Relaxed structures: K3YCl6

In K3YCl6, one Cl atom in 24 was replaced by O, S or Se. All runs used one cell of 40 atoms, in which the atoms and the lattice relaxed.

K3YCl6 (R-3), relaxed in HSE06:
{"group": "R-3", "cell": {"a": 7.843, "c": 18.843}, "sites": [["Cl", "18f", 0.0348, 0.2872, 0.5831], ["K", "3a", 0, 0, 0], ["K", "6c", 0, 0, 0.2818], ["Y", "3b", 0, 0, 0.5]]}

O substituting for Cl in K3YCl6 (R-3), 1 in 24, spin-polarized, relaxed in HSE06:
40
Lattice="-0.081 -8.952 -6.2021 -7.8447 4.4998 -6.3402 7.8135 4.5751 -6.245" pbc="T T T"
Cl -1.851 -2.451 -14.139
Cl -1.278 2.886 -14.129
Cl 2.938 -0.179 -14.017
K -0.122 0.063 -13.413
K 3.748 2.35 -12.405
K -0.03 4.722 -11.673
K -3.957 -2.188 -11.56
K 3.769 -2.168 -11.48
Cl -7.021 -1.888 -11.064
Cl -3.069 4.837 -11.067
Cl 1.803 7.132 -10.995
Cl -2.693 -4.991 -10.928
Cl 5.11 -4.959 -10.897
Cl 0.675 -1.862 -10.927
Cl 5.624 0.32 -10.89
Cl -2.245 0.371 -10.902
Cl 1.085 1.984 -10.714
Y -3.909 6.763 -9.479
Y -4.013 -6.679 -9.369
Y -0.141 0.131 -9.285
Cl -5.734 -0.185 -7.917
Cl 2.078 -0.195 -7.852
Cl -5.097 4.988 -7.932
Cl 2.613 5.102 -7.871
Cl -1.903 -6.921 -7.794
Cl 2.99 -4.767 -7.764
O -0.928 1.522 -7.773
Cl 6.94 2.069 -7.836
Cl -1.436 -1.561 -7.724
K -3.649 2.168 -7.39
K 3.902 2.296 -7.261
K -0.105 -4.399 -7.239
K 3.864 -2.187 -6.268
K -0.024 4.436 -6.349
K -0.015 0.091 -5.32
Cl 1.191 -2.74 -4.723
Cl -3.07 0.328 -4.719
Cl 1.809 2.536 -4.701
Y -0.021 -4.468 -3.138
K 0.042 0.025 -0.055

O substituting for Cl in K3YCl6 (R-3), 1 in 24, spin-polarized, relaxed in PBEsol:
40
Lattice="-0.1124 -8.8723 -6.1185 -7.7392 4.3898 -6.1941 7.76 4.5321 -6.1164" pbc="T T T"
Y 3.77 -2.118 -15.266
Cl -1.797 -2.502 -13.884
Cl -1.249 2.817 -13.874
Cl 2.915 -0.179 -13.715
K -0.109 0.003 -13.222
K -0.083 -4.43 -12.245
K 3.678 2.31 -12.124
K -0.025 4.696 -11.477
K -3.897 -2.234 -11.373
K 3.76 -2.163 -11.199
Cl -6.925 -1.929 -10.902
Cl -3.007 4.711 -10.885
Cl 5.083 -4.95 -10.752
Cl -2.153 0.285 -10.84
Cl 5.583 0.327 -10.759
Cl 1.841 7.022 -10.755
Cl -2.651 -5.03 -10.738
Cl 0.691 -1.944 -10.645
Cl 1.071 2.026 -10.51
Y -3.821 6.61 -9.285
Y -0.113 0.137 -9.152
Cl -5.677 -0.234 -7.761
Cl 2.949 -4.726 -7.662
Cl 2.093 -0.176 -7.727
Cl 6.895 2.097 -7.744
Cl -4.953 4.846 -7.719
Cl -1.891 -6.828 -7.591
Cl -1.532 -1.461 -7.565
Cl 2.617 5.08 -7.572
O -1.077 1.086 -7.532
K -0.108 -4.325 -7.171
K -3.579 1.986 -7.132
K 3.893 2.285 -7.146
K 3.826 -2.166 -6.195
K -0.058 0.082 -5.222
Cl 1.17 -2.714 -4.734
Cl 1.801 2.479 -4.628
Cl -3.064 0.199 -4.461
Y -0.032 -4.411 -3.141
K 0.074 0.036 -0.081

O substituting for Cl in K3YCl6 (R-3), 1 in 24, spin-polarized, relaxed in r2SCAN:
40
Lattice="-0.108 -8.8814 -6.0545 -7.8314 4.483 -6.2507 7.7843 4.5801 -6.1214" pbc="T T T"
Y 3.751 -2.03 -15.268
Cl -1.86 -2.443 -13.871
Cl -1.302 2.91 -13.87
Cl 2.867 -0.115 -13.676
K -0.187 0.086 -13.182
K 3.685 2.389 -12.138
K -0.048 4.771 -11.45
K -3.942 -2.144 -11.294
K 3.669 -2.118 -11.156
Cl -3.082 4.84 -10.954
Cl -7.005 -1.844 -10.934
Cl 1.806 7.157 -10.831
Cl -2.677 -4.924 -10.675
Cl 5.09 -4.88 -10.671
Cl 0.552 -1.881 -10.721
Cl 5.566 0.373 -10.693
Cl -2.295 0.456 -10.658
Cl 1.052 2.042 -10.49
Y -3.903 6.742 -9.335
Y -0.16 0.158 -9.094
Cl -5.723 -0.181 -7.785
Cl -5.085 4.946 -7.805
Cl 2.089 -0.213 -7.729
Cl 6.919 2.124 -7.675
Cl 2.572 5.102 -7.698
Cl -1.933 -6.865 -7.566
Cl 2.975 -4.709 -7.55
O -0.878 1.578 -7.564
Cl -1.488 -1.473 -7.506
K -3.634 2.138 -7.289
K -0.135 -4.327 -7.187
K 3.884 2.311 -7.182
K -0.075 4.279 -6.364
K 3.846 -2.153 -6.143
K -0.008 0.124 -5.15
Cl 1.181 -2.696 -4.672
Cl -3.061 0.32 -4.63
Cl 1.795 2.577 -4.622
Y -0.031 -4.429 -3.094
K 0.051 0.034 -0.056

S substituting for Cl in K3YCl6 (R-3), 1 in 24, spin-polarized, relaxed in HSE06:
40
Lattice="0.0212 -9.088 -6.2992 -7.8617 4.5597 -6.2953 7.8268 4.515 -6.2838" pbc="T T T"
Y -0.028 4.522 -15.709
Cl -1.813 -2.55 -14.208
Cl 3.079 -0.337 -14.126
Cl -1.264 2.793 -14.145
K 0.004 -0.044 -13.583
K 7.824 -4.565 -12.592
K -3.892 2.219 -12.563
K -0.006 -4.545 -12.548
K 3.883 2.28 -12.526
K -3.968 -2.273 -11.661
K 3.958 -2.301 -11.62
K -0.051 4.578 -11.609
Cl -2.059 0.113 -11.102
Cl 5.196 -5.121 -11.029
Cl -2.68 -5.021 -10.985
Cl 0.912 -1.989 -11.048
Cl -7.02 -1.941 -11.006
Cl 5.724 0.23 -10.985
Cl -3.134 4.857 -11.03
Cl 1.768 7.07 -10.98
Cl 1.225 1.791 -10.884
Y 0.017 -0.071 -9.452
Y -3.901 -6.784 -9.449
Cl -1.78 -7.025 -7.886
Cl 3.079 -4.88 -7.888
Cl 2.154 -0.363 -7.902
S -0.92 1.935 -7.891
Cl 6.964 1.923 -7.863
Cl -5.265 5.128 -7.905
Cl 2.651 5.068 -7.902
Cl -1.27 -1.669 -7.793
Cl -5.753 -0.221 -7.84
K 3.856 2.216 -7.293
K -4.024 2.349 -7.278
K 0.01 -4.517 -7.248
K 0.098 -0.035 -5.275
Cl -3.018 0.415 -4.773
Cl 1.309 -2.853 -4.682
Cl 1.803 2.515 -4.73
Y 3.91 2.262 -3.163

S substituting for Cl in K3YCl6 (R-3), 1 in 24, spin-polarized, relaxed in PBEsol:
40
Lattice="0.0178 -8.9834 -6.1438 -7.7747 4.5175 -6.1589 7.7306 4.4713 -6.1369" pbc="T T T"
Y -0.044 4.487 -15.341
Cl -1.794 -2.517 -13.869
Cl 3.046 -0.301 -13.762
Cl -1.25 2.764 -13.783
K -0.001 -0.045 -13.294
K -3.841 2.185 -12.257
K 3.804 2.28 -12.193
K -3.944 -2.236 -11.387
K 3.915 -2.275 -11.334
K -0.073 4.569 -11.318
Cl -2.035 0.099 -10.879
Cl 5.139 -5.062 -10.799
Cl -2.646 -4.929 -10.751
Cl 0.905 -1.958 -10.846
Cl -6.96 -1.916 -10.78
Cl -3.115 4.796 -10.803
Cl 5.633 0.245 -10.736
Cl 1.733 7.028 -10.747
Cl 1.191 1.845 -10.54
Y -3.852 -6.684 -9.231
Y 0.008 -0.087 -9.222
Cl -1.747 -6.933 -7.685
Cl 3.034 -4.812 -7.679
Cl 2.142 -0.416 -7.709
S -0.915 1.868 -7.669
Cl 6.856 1.914 -7.652
Cl 2.625 5.014 -7.72
Cl -5.225 5.08 -7.725
Cl -1.292 -1.637 -7.568
Cl -5.688 -0.203 -7.629
K 0.001 -4.447 -7.08
K 3.782 2.171 -7.147
K -3.974 2.343 -7.138
K -0.034 4.489 -6.141
K 0.119 -0.021 -5.146
Cl -2.959 0.45 -4.726
Cl 1.776 2.511 -4.656
Cl 1.298 -2.818 -4.583
Y 3.861 2.242 -3.098
K -0.026 0.008 -0.025

S substituting for Cl in K3YCl6 (R-3), 1 in 24, spin-polarized, relaxed in r2SCAN:
40
Lattice="0.0224 -9.0646 -6.1814 -7.8308 4.555 -6.1862 7.7948 4.5082 -6.1749" pbc="T T T"
Y -0.032 4.522 -15.426
Cl -1.794 -2.551 -13.94
Cl -1.271 2.794 -13.866
Cl 3.085 -0.311 -13.842
K 0.009 -0.038 -13.391
K -0.004 -4.524 -12.336
K -3.871 2.211 -12.326
K 3.86 2.287 -12.288
K -3.961 -2.261 -11.42
K 3.953 -2.294 -11.366
K -0.057 4.587 -11.352
Cl 5.194 -5.109 -10.858
Cl 0.911 -1.985 -10.887
Cl -2.053 0.115 -10.938
Cl -3.136 4.836 -10.861
Cl -2.652 -4.992 -10.807
Cl -7.009 -1.944 -10.83
Cl 5.686 0.253 -10.804
Cl 1.745 7.089 -10.8
Cl 1.234 1.814 -10.667
Y -3.88 -6.756 -9.277
Y 0.014 -0.078 -9.279
Cl -5.269 5.127 -7.758
Cl 2.629 5.058 -7.754
Cl -1.756 -7.017 -7.724
Cl 3.075 -4.85 -7.726
Cl 2.159 -0.399 -7.744
Cl -5.721 -0.224 -7.67
S -0.911 1.932 -7.731
Cl 6.936 1.938 -7.699
Cl -1.288 -1.671 -7.633
K 0.009 -4.499 -7.153
K 3.829 2.202 -7.212
K -4.018 2.359 -7.19
K 7.771 4.516 -6.19
K 0.108 -0.03 -5.145
Cl -3.003 0.427 -4.734
Cl 1.787 2.534 -4.676
Cl 1.321 -2.847 -4.611
Y 3.894 2.26 -3.114

Se substituting for Cl in K3YCl6 (R-3), 1 in 24, spin-polarized, relaxed in HSE06:
40
Lattice="0.0422 -9.1456 -6.3378 -7.852 4.5636 -6.2707 7.8386 4.5065 -6.2951" pbc="T T T"
Y -0.007 4.485 -15.697
Cl -1.788 -2.587 -14.221
Cl 3.137 -0.388 -14.177
Cl -1.252 2.761 -14.139
K 0.054 -0.082 -13.636
K 7.839 -4.635 -12.628
K 3.932 2.249 -12.565
K 0.04 -4.546 -12.535
K -3.856 2.174 -12.533
K -3.96 -2.325 -11.678
K 4.035 -2.349 -11.676
K -0.04 4.531 -11.585
Cl -1.995 0.016 -11.16
Cl 5.214 -5.188 -11.077
Cl 1.011 -2.032 -11.075
Cl -2.673 -5.076 -11.032
Cl -7.015 -1.983 -10.978
Cl 5.756 0.201 -11.019
Cl -3.127 4.846 -10.991
Cl 1.763 7.049 -10.957
Cl 1.272 1.723 -10.943
Y -3.868 -6.839 -9.482
Y 0.072 -0.137 -9.497
Se -0.951 2.018 -7.968
Cl -1.739 -7.072 -7.928
Cl 3.101 -4.924 -7.93
Cl 2.173 -0.392 -7.895
Cl 6.98 1.887 -7.875
Cl 2.686 5.07 -7.893
Cl -5.288 5.159 -7.872
Cl -1.223 -1.719 -7.828
Cl -5.752 -0.255 -7.812
K 0.043 -4.566 -7.252
K 3.855 2.198 -7.288
K -4.125 2.361 -7.252
K 0.118 -0.073 -5.279
Cl -3.01 0.421 -4.782
Cl 1.333 -2.893 -4.676
Cl 1.801 2.5 -4.734
Y 3.907 2.263 -3.161

Se substituting for Cl in K3YCl6 (R-3), 1 in 24, spin-polarized, relaxed in PBEsol:
40
Lattice="0.0378 -9.0438 -6.1746 -7.7662 4.5293 -6.1384 7.7333 4.466 -6.1423" pbc="T T T"
Y -0.035 4.456 -15.322
Cl -1.768 -2.55 -13.883
Cl 3.098 -0.349 -13.806
Cl -1.249 2.732 -13.775
K 0.046 -0.072 -13.325
K 0.034 -4.475 -12.25
K -3.811 2.146 -12.222
K 3.839 2.253 -12.219
K -3.942 -2.285 -11.399
K 3.996 -2.321 -11.385
K -0.077 4.53 -11.28
Cl 1.01 -1.972 -10.872
Cl -1.986 0.006 -10.917
Cl 5.147 -5.13 -10.844
Cl -2.642 -4.98 -10.8
Cl -6.96 -1.953 -10.755
Cl 5.655 0.218 -10.76
Cl -3.129 4.796 -10.773
Cl 1.718 7.016 -10.723
Cl 1.218 1.785 -10.583
Y -3.82 -6.739 -9.267
Y 0.049 -0.152 -9.248
Cl -1.702 -6.984 -7.735
Cl 3.058 -4.858 -7.709
Cl 2.151 -0.45 -7.688
Cl 6.858 1.876 -7.655
Se -0.925 1.977 -7.737
Cl 2.653 5.018 -7.717
Cl -5.249 5.118 -7.695
Cl -1.25 -1.704 -7.598
Cl -5.693 -0.238 -7.598
K 0.035 -4.502 -7.077
K 3.761 2.155 -7.14
K -4.075 2.361 -7.13
K 7.69 4.467 -6.159
K 0.136 -0.057 -5.143
Cl -2.95 0.467 -4.753
Cl 1.32 -2.858 -4.564
Cl 1.764 2.503 -4.647
Y 3.856 2.245 -3.095

Se substituting for Cl in K3YCl6 (R-3), 1 in 24, spin-polarized, relaxed in r2SCAN:
40
Lattice="0.0427 -9.1236 -6.2178 -7.8192 4.5616 -6.1642 7.7993 4.5001 -6.1832" pbc="T T T"
Y -0.017 4.485 -15.408
Cl -1.766 -2.588 -13.961
Cl 3.143 -0.359 -13.894
Cl -1.264 2.759 -13.857
K 0.06 -0.073 -13.438
K 0.043 -4.515 -12.314
K -3.836 2.166 -12.291
K 3.903 2.256 -12.322
K -3.957 -2.315 -11.437
K 4.034 -2.342 -11.423
K -0.056 4.541 -11.317
Cl -1.993 0.011 -10.994
Cl 5.203 -5.177 -10.907
Cl -2.649 -5.051 -10.865
Cl 1.018 -2.012 -10.915
Cl -7.007 -1.988 -10.801
Cl 5.711 0.224 -10.83
Cl -3.143 4.83 -10.83
Cl 1.731 7.07 -10.775
Cl 1.273 1.752 -10.72
Y -3.847 -6.812 -9.314
Y 0.063 -0.141 -9.318
Cl -1.711 -7.065 -7.775
Cl 3.097 -4.894 -7.763
Se -0.932 2.028 -7.812
Cl -1.243 -1.727 -7.666
Cl 2.173 -0.432 -7.731
Cl 6.944 1.898 -7.702
Cl 2.658 5.062 -7.746
Cl -5.289 5.16 -7.726
Cl -5.72 -0.26 -7.642
K 3.814 2.184 -7.205
K -4.119 2.37 -7.174
K 0.043 -4.55 -7.147
K 7.758 4.502 -6.187
K 0.126 -0.067 -5.15
Cl -2.996 0.433 -4.751
Cl 1.777 2.523 -4.672
Cl 1.342 -2.887 -4.597
Y 3.887 2.262 -3.112
